Relaxed structures: Ta5Ti2C7

The amount of Si in Ta5Ti2C7 was varied, by putting it in place of one C atom (site 1 of 4) in cells of 42 and 14 atoms. In each cell the atoms and the lattice relaxed.

Ta5Ti2C7 (R-3m), relaxed in HSE06:
{"group": "R-3m", "cell": {"a": 3.122, "c": 53.436}, "sites": [["C", "3b", 0, 0, 0.5], ["C", "6c", 0, 0, 0.0725], ["C", "6c", 0, 0, 0.2129], ["C", "6c", 0, 0, 0.3575], ["Ta", "3a", 0, 0, 0], ["Ta", "6c", 0, 0, 0.2851], ["Ta", "6c", 0, 0, 0.4301], ["Ti", "6c", 0, 0, 0.144]]}

Ta5Ti2C7 (R-3m), relaxed in HSEsol:
{"group": "R-3m", "cell": {"a": 3.105, "c": 53.147}, "sites": [["C", "3b", 0, 0, 0.5], ["C", "6c", 0, 0, 0.0725], ["C", "6c", 0, 0, 0.2128], ["C", "6c", 0, 0, 0.3575], ["Ta", "3a", 0, 0, 0], ["Ta", "6c", 0, 0, 0.285], ["Ta", "6c", 0, 0, 0.4302], ["Ti", "6c", 0, 0, 0.144]]}

Si substituting for C (site 1 of 4) in Ta5Ti2C7 (R-3m), 4.76% Si, relaxed in r2SCAN:
42
Lattice="0.0002 5.4682 0 4.7358 2.7342 0 -1.5785 -0.9113 -18.046" pbc="T T T"
Ta -0.109 1.76 -17.907
Ta -1.465 4.493 -17.909
Ta 1.58 4.687 -17.909
C 1.58 0.948 -16.653
C 0.032 3.628 -16.653
C 3.126 3.627 -16.654
Ta 0 0 -15.363
Ta 1.578 2.733 -15.403
Ta 3.157 5.468 -15.363
C -0.001 1.822 -14.072
C 1.579 4.559 -14.072
C 3.159 7.291 -14.073
Ta 1.579 0.917 -12.766
Ta 0.006 3.643 -12.766
Ta 3.155 3.644 -12.765
C 0 0.001 -11.524
C 1.579 2.735 -11.522
C 3.158 5.468 -11.524
Ti 0.002 1.824 -10.26
Ti 1.577 4.558 -10.261
Ti 3.157 7.289 -10.261
C 1.578 0.912 -9.039
C 0 3.645 -9.039
C 3.158 3.646 -9.031
Ti -0.005 0.002 -7.838
Ti 1.582 2.736 -7.839
Ti 3.157 5.463 -7.838
C 0.007 1.827 -6.559
C 1.572 4.561 -6.559
C 3.158 7.283 -6.559
Ta 1.579 0.913 -5.314
Ta 0.002 3.645 -5.314
Ta 3.157 3.645 -5.265
C -0.029 0.016 -4.007
C 1.607 2.75 -4.007
C 3.157 5.435 -4.007
Ta 0.113 1.888 -2.744
Ta 1.462 4.62 -2.743
Ta 3.154 7.159 -2.743
C 1.578 0.911 -1.303
C 0 3.645 -1.303
Si 3.158 3.646 -1.305

Si substituting for C (site 1 of 4) in Ta5Ti2C7 (R-3m), 4.76% Si, relaxed in PBEsol:
42
Lattice="0.0002 5.4372 0 4.709 2.7187 0 -1.5696 -0.9062 -17.9332" pbc="T T T"
Ta -0.112 1.748 -17.791
Ta -1.455 4.466 -17.793
Ta 1.571 4.663 -17.793
C 1.57 0.946 -16.546
C 0.035 3.605 -16.546
C 3.105 3.605 -16.546
Ta 0 0 -15.264
Ta 1.569 2.718 -15.293
Ta 3.139 5.437 -15.264
C -0.002 1.811 -13.975
C 1.57 4.533 -13.975
C 3.141 7.249 -13.975
Ta 1.57 0.91 -12.676
Ta 0.004 3.623 -12.676
Ta 3.138 3.624 -12.675
C 0 0.001 -11.435
C 1.57 2.719 -11.434
C 3.14 5.437 -11.435
Ti 0.001 1.813 -10.193
Ti 1.568 4.532 -10.193
Ti 3.14 7.248 -10.193
C 1.569 0.906 -8.982
C 0 3.624 -8.982
C 3.14 3.625 -8.977
Ti -0.004 0.002 -7.793
Ti 1.572 2.72 -7.794
Ti 3.139 5.433 -7.793
C 0.006 1.816 -6.535
C 1.564 4.535 -6.535
C 3.14 7.243 -6.535
Ta 1.57 0.907 -5.289
Ta 0.001 3.625 -5.289
Ta 3.139 3.625 -5.252
C -0.032 0.018 -3.99
C 1.601 2.737 -3.991
C 3.139 5.4 -3.99
Ta 0.115 1.879 -2.735
Ta 1.453 4.596 -2.734
Ta 3.137 7.116 -2.734
C 1.569 0.906 -1.297
C 0 3.625 -1.297
Si 3.14 3.625 -1.299

Si substituting for C (site 1 of 4) in Ta5Ti2C7 (R-3m), 4.76% Si, relaxed in HSE06:
42
Lattice="-0.0001 5.4478 -0.0001 4.7179 2.7239 -0.0001 -1.5723 -0.9077 -17.9838" pbc="T T T"
Ta -0.106 1.755 -17.843
Ta -1.461 4.477 -17.845
Ta 1.573 4.668 -17.845
C 1.574 0.944 -16.594
C 0.032 3.615 -16.594
C 3.115 3.614 -16.595
Ta 0 0 -15.307
Ta 1.572 2.723 -15.347
Ta 3.145 5.448 -15.307
C 0 1.816 -14.019
C 1.574 4.541 -14.02
C 3.147 7.264 -14.02
Ta 1.573 0.915 -12.72
Ta 0.006 3.629 -12.72
Ta 3.142 3.63 -12.719
C 0 0.001 -11.471
C 1.574 2.724 -11.468
C 3.146 5.447 -11.471
Ti 0.003 1.818 -10.226
Ti 1.57 4.54 -10.227
Ti 3.144 7.262 -10.227
C 1.572 0.908 -9.007
C 0 3.632 -9.007
C 3.146 3.632 -8.999
Ti -0.004 0.002 -7.812
Ti 1.576 2.726 -7.813
Ti 3.145 5.443 -7.812
C 0.007 1.82 -6.55
C 1.565 4.544 -6.551
C 3.145 7.255 -6.551
Ta 1.574 0.91 -5.295
Ta 0.002 3.632 -5.295
Ta 3.145 3.631 -5.247
C -0.028 0.016 -3.997
C 1.6 2.74 -3.997
C 3.145 5.416 -3.997
Ta 0.112 1.88 -2.742
Ta 1.458 4.601 -2.74
Ta 3.141 7.133 -2.741
C 1.572 0.907 -1.3
C -0.001 3.631 -1.3
Si 3.146 3.632 -1.303

Si substituting for C (site 1 of 4) in Ta5Ti2C7 (R-3m), 4.76% Si, relaxed in HSEsol:
42
Lattice="-0.0001 5.4187 -0.0001 4.6926 2.7093 -0.0002 -1.5637 -0.9028 -17.8861" pbc="T T T"
Ta -0.105 1.746 -17.745
Ta -1.455 4.453 -17.747
Ta 1.565 4.642 -17.747
C 1.565 0.939 -16.504
C 0.032 3.595 -16.504
C 3.097 3.595 -16.504
Ta 1.563 2.709 -15.259
Ta 0.001 5.418 -15.224
Ta 3.128 5.419 -15.224
C -0.001 1.806 -13.941
C 1.565 4.517 -13.941
C 3.13 7.225 -13.941
Ta 1.565 0.909 -12.648
Ta 0.005 3.61 -12.648
Ta 3.126 3.611 -12.646
C 0 0.001 -11.403
C 1.565 2.71 -11.4
C 3.129 5.418 -11.403
Ti 0.002 1.808 -10.169
Ti 1.562 4.516 -10.17
Ti 3.128 7.223 -10.171
C 1.564 0.903 -8.957
C 0 3.612 -8.957
C 3.129 3.613 -8.951
Ti -0.004 0.002 -7.771
Ti 1.567 2.711 -7.772
Ti 3.128 5.415 -7.771
C 0.007 1.81 -6.52
C 1.558 4.52 -6.52
C 3.129 7.217 -6.521
Ta 1.565 0.905 -5.267
Ta 0.002 3.613 -5.267
Ta 3.128 3.612 -5.226
C -0.028 0.016 -3.977
C 1.592 2.726 -3.978
C 3.128 5.386 -3.978
Ta 0.11 1.87 -2.729
Ta 1.451 4.576 -2.728
Ta 3.125 7.097 -2.728
C 1.563 0.903 -1.293
C -0.001 3.612 -1.293
Si 3.129 3.613 -1.297

Si substituting for C (site 1 of 4) in Ta5Ti2C7 (R-3m), 14.3% Si, relaxed in r2SCAN:
14
Lattice="1.5564 2.6958 0 -1.5564 2.6958 0 0 -1.7972 19.4847" pbc="T T T"
Ta 0 0 0.749
C 0 1.797 1.937
Ta 0 3.594 3.238
C 0 0 4.553
Ta 0 1.797 5.882
C 0 3.594 7.137
Ti 0 0 8.397
C 0 1.797 9.642
Ti 0 3.594 10.845
C 0 0 12.132
Ta 0 1.797 13.417
C 0 3.594 14.724
Ta 0 0 15.923
Si 0 1.797 18.076

Si substituting for C (site 1 of 4) in Ta5Ti2C7 (R-3m), 14.3% Si, relaxed in PBEsol:
14
Lattice="1.5471 2.6796 0 -1.5471 2.6796 0 0 -1.7864 19.3919" pbc="T T T"
Ta 0 0 0.749
C 0 1.786 1.935
Ta 0 3.573 3.231
C 0 0 4.541
Ta 0 1.786 5.865
C 0 3.573 7.12
Ti 0 0 8.359
C 0 1.786 9.595
Ti 0 3.573 10.788
C 0 0 12.057
Ta 0 1.786 13.34
C 0 3.573 14.642
Ta 0 0 15.84
Si 0 1.786 17.987

Si substituting for C (site 1 of 4) in Ta5Ti2C7 (R-3m), 14.3% Si, relaxed in HSE06:
14
Lattice="1.5494 2.6837 0 -1.5494 2.6837 0 0 -1.7891 19.4756" pbc="T T T"
Ta 0 0 0.767
C 0 1.789 1.955
Ta 0 3.578 3.251
C 0 0 4.565
Ta 0 1.789 5.889
C 0 3.578 7.151
Ti 0 0 8.39
C 0 1.789 9.634
Ti 0 3.578 10.828
C 0 0 12.103
Ta 0 1.789 13.396
C 0 3.578 14.697
Ta 0 0 15.896
Si 0 1.789 18.069

Si substituting for C (site 1 of 4) in Ta5Ti2C7 (R-3m), 14.3% Si, relaxed in HSEsol:
14
Lattice="1.5408 2.6688 0 -1.5408 2.6688 0 0 -1.7792 19.3786" pbc="T T T"
Ta 0 0 0.761
C 0 1.779 1.946
Ta 0 3.558 3.236
C 0 0 4.544
Ta 0 1.779 5.862
C 0 3.558 7.121
Ti 0 0 8.35
C 0 1.779 9.587
Ti 0 3.558 10.774
C 0 0 12.038
Ta 0 1.779 13.327
C 0 3.558 14.621
Ta 0 0 15.816
Si 0 1.779 17.977
